Relaxed structures: In2AlP2Sb

Films of In2AlP2Sb with (100) faces were cut to different thicknesses. Each has the bulk's composition, and bare surfaces. Indices refer to the conventional cell of the ordered crystal (Imm2). On the tetragonal axes of the simpler crystal in which Al and In aren't told apart, (100) is of the type {100}. The in-plane lattice was held at the bulk's, and all atoms relaxed.

The (100) surface of In2AlP2Sb (Imm2), 4.2 Å film, relaxed in PBEsol (VASP):
12
Lattice="4.236 0 0 0 17.8776 0 0 0 15.0953" pbc="T T F"
Sb 0 2.057 5.66
P 0 13.294 6.325
P 0 7.721 6.897
Al 2.118 2.906 6.993
In 2.118 14.458 7.064
In 0 17.666 7.257
In 2.118 8.728 7.838
In 0 5.519 8.031
Al 0 11.845 8.102
P 2.118 16.66 8.198
P 2.118 4.355 8.77
Sb 2.118 10.996 9.435

The (100) surface of In2AlP2Sb (Imm2), 6.3 Å film, relaxed in PBEsol (VASP):
18
Lattice="4.236 0 0 0 17.8776 0 0 0 17.1906" pbc="T T F"
Sb 0 1.617 6.056
P 0 7.241 6.291
P 0 13.41 6.43
In 2.118 8.532 6.817
Al 2.118 2.894 6.944
In 2.118 14.702 6.926
In 0 0.273 8.595
P 2.118 4.575 8.595
In 0 6.076 8.595
Sb 2.118 10.741 8.595
Al 0 12.39 8.595
P 2.118 16.641 8.595
Al 2.118 2.894 10.246
In 2.118 14.702 10.265
In 2.118 8.532 10.373
P 0 13.41 10.76
P 0 7.241 10.9
Sb 0 1.617 11.134

The (100) surface of In2AlP2Sb (Imm2), 8.4 Å film, relaxed in PBEsol (VASP):
24
Lattice="4.236 0 0 0 17.8776 0 0 0 19.2859" pbc="T T F"
Sb 0 1.816 6.177
P 0 13.489 6.249
P 0 6.997 6.35
In 2.118 8.297 6.849
In 2.118 14.674 6.957
Al 2.118 2.923 7.293
Al 0 12.226 8.236
Sb 2.118 10.626 8.369
In 0 0.174 8.485
P 2.118 16.581 8.595
In 0 5.99 8.689
P 2.118 4.533 8.992
P 0 13.472 10.294
In 2.118 14.929 10.596
P 0 7.642 10.691
In 2.118 9.113 10.801
Sb 0 1.687 10.917
Al 2.118 3.288 11.05
Al 0 11.862 11.993
In 0 5.735 12.329
In 0 17.236 12.437
P 2.118 15.936 12.936
P 2.118 4.55 13.037
Sb 2.118 10.755 13.109
